Crystal record: In2Ga2Se3S (Fmm2)

In2Ga2Se3S was derived from InGaSe2 (I4/mcm) by replacing 25% of the Se by S in an ordered pattern.

VASP relaxed the cell in r2SCAN, with PBE PAW potentials (S, Ga_d, Se, In_d), a 450 eV cutoff, Gaussian smearing of 0.02 eV. That geometry also served for the hybrid HSE06 (VASP). A copy was also relaxed with PBEsol (VASP) and the machine-learned potential PET-OMat-S.

Computing times, on virtual CPUs of a shared Intel Xeon server
Method | k-points | One run
r2SCAN (VASP) | 5×5×5 | not given
r2SCAN (GPAW) | 5×5×5 | 4.3 min on 4 CPUs
PBEsol (VASP) | 5×5×5 | not given
SCAN+rVV10 (VASP) | 5×5×5 | not given
HSE06 (VASP) | 3×3×3 | not given
PET-OMat-S | n/a | under 1 s on 1 CPU
One run is the wall time to compute the 8-atom cell from scratch, at fixed geometry with those k-points, plus any analysis of its bands, orbitals and charges, which differs between methods.

A machine-learned potential finds that this structure, once disturbed, distorts and gains at least 20 meV per atom. The formation energy's elemental references include the S8 molecule.

Orthorhombic, Fmm2 (No. 42), with a = 6.268 Å, b = 11.372 Å, c = 11.434 Å
Ga 8d (0.246, 0, 0.4979)
S 4a (0, 0, 0.3489)
Se 4a (0, 0, 0.6630), 8c (0, 0.3382, 0.4977)
In 8b (1/4, 1/4, 0.2484)

Ga has 1 S at 2.30 and 3 Se at 2.43 to 2.44 Å.

Band gap (eV): r2SCAN gives 0.04, HSE06 gives 0.29, PBEsol gives 0.00
Formation energy (eV/atom): r2SCAN gives −0.599, PBEsol gives −0.483, PET-OMat-S gives −0.509
Volume per atom (Å³): r2SCAN gives 25.47, PBEsol gives 24.00, PET-OMat-S gives 26.21

At 0 K, PET-OMat-S finds it unstable, with imaginary vibration at the zone centre (down to 42i cm⁻¹).